Relaxed structures: MnNi3

Biaxial strain was applied to MnNi3 in the (001) plane. Positive strain is tensile. The atoms and the rest of the lattice relaxed, so that the only stress is the imposed one.

MnNi3 (Pm-3m), -0.75% biaxial strain in the (001) plane, spin-polarized, relaxed in PBE (Quantum ESPRESSO):
{"group": "P4/mmm", "cell": {"a": 3.539, "c": 3.595}, "sites": [["Mn", "1a", 0, 0, 0], ["Ni", "1c", 0.5, 0.5, 0], ["Ni", "2e", 0, 0.5, 0.5]]}

MnNi3 (Pm-3m), -1.5% biaxial strain in the (001) plane, spin-polarized, relaxed in PBE (Quantum ESPRESSO):
{"group": "P4/mmm", "cell": {"a": 3.513, "c": 3.623}, "sites": [["Mn", "1a", 0, 0, 0], ["Ni", "1c", 0.5, 0.5, 0], ["Ni", "2e", 0, 0.5, 0.5]]}

MnNi3 (Pm-3m), -2.25% biaxial strain in the (001) plane, spin-polarized, relaxed in PBE (Quantum ESPRESSO):
{"group": "P4/mmm", "cell": {"a": 3.486, "c": 3.652}, "sites": [["Mn", "1a", 0, 0, 0], ["Ni", "1c", 0.5, 0.5, 0], ["Ni", "2e", 0, 0.5, 0.5]]}

MnNi3 (Pm-3m), -2.25% biaxial strain in the (001) plane, other dimensions held, spin-polarized, relaxed in PBE (Quantum ESPRESSO):
{"group": "P4/mmm", "cell": {"a": 3.486, "c": 3.566}, "sites": [["Mn", "1a", 0, 0, 0], ["Ni", "1c", 0.5, 0.5, 0], ["Ni", "2e", 0, 0.5, 0.5]]}
